Relaxed structures: Ru2CoAl3

In Ru2CoAl3, every Co atom was replaced by Ni or Rh. Each began in the structure of Ru2CoAl3, and the atoms and the lattice relaxed within its symmetry.

Ru2CoAl3 (P-3m1), relaxed in PBE (VASP):
{"group": "P-3m1", "cell": {"a": 4.185, "c": 5.13}, "sites": [["Al", "1b", 0, 0, 0.5], ["Al", "2d", "1/3", "2/3", 0.1635], ["Co", "1a", 0, 0, 0], ["Ru", "2d", "1/3", "2/3", 0.6716]]}

Ru2RhAl3 (P-3m1), relaxed in PBE (VASP):
{"group": "P-3m1", "cell": {"a": 4.243, "c": 5.196}, "sites": [["Al", "1b", 0, 0, 0.5], ["Al", "2d", "1/3", "2/3", 0.1685], ["Rh", "1a", 0, 0, 0], ["Ru", "2d", "1/3", "2/3", 0.6681]]}
